Computed properties of VPdPt (Fddd)

This crystal was built from VPt2 (Immm) by making a 1 + 1 superlattice of Pt and Pd (010) planes, then rearranging the Pd and Pt atoms into a pattern of space group Fddd.

How was it computed?
Our DFT code relaxed the cell in r2SCAN, with our DFT code's soft PAW datasets, plane waves to 500 eV, Gaussian smearing of 0.1 eV. That geometry also served for the hybrid HSE06 (our DFT code). A copy was also relaxed with the machine-learned potential PET-OMat-S.

Computing times, on virtual CPUs of a shared AMD EPYC server
Method | k-points | One run
r2SCAN (our DFT code) | 7×7×7 | 2 min on 1 CPU
r2SCAN (VASP) | 7×7×7 | not given
mBEEF (VASP) | 7×7×7 | not given
r2SCAN+SOC (our DFT code) | 7×7×7 | 5.8 min on 8 CPUs
HSE06 (our DFT code) | 7×7×7 | 81 s on 16 CPUs
PET-OMat-S | n/a | under 1 s on 1 CPU
One run is the wall time to compute the 12-atom cell from scratch, at fixed geometry with those k-points, plus any analysis of its bands, orbitals and charges, which differs between methods.

HSE06 tends to make a metal's bands too wide and its moments too large, so a GGA is often nearer to measurement. The density of states is a broadened average over interpolated bands, and can be 20% or more from the value at the Fermi level itself. The k-mesh alone can make changes of about 3% in the density of states, so its trend here is hardly resolved.

Where are the atoms?
{"space_group": "Fddd (No. 70, origin choice 1)", "abc_angstrom": [5.453, 7.517, 16.681], "angles": [90, 90, 90], "sites": [["V", "8a", 0, 0, 0], ["V", "8b", 0, 0, 0.5], ["Pd", "16g", 0, 0, 0.1677], ["Pt", "16g", 0, 0, 0.3286]]}

What is known of its stability?
At 0 K, PET-OMat-S finds no imaginary vibration in a supercell of 48 atoms.

What does the calculation predict?
Property | Method and value
Formation energy (eV/atom) | r2SCAN gives −0.464, PET-OMat-S gives −0.439
Volume per atom (Å³) | r2SCAN gives 14.25, PET-OMat-S gives 14.56
Bulk modulus (GPa) | PET-OMat-S gives 207
Density of states within 0.4 eV of E_F (states/eV per atom) | r2SCAN gives 0.74, HSE06 gives 0.57

It has no band gap in r2SCAN. It has none in HSE06 either.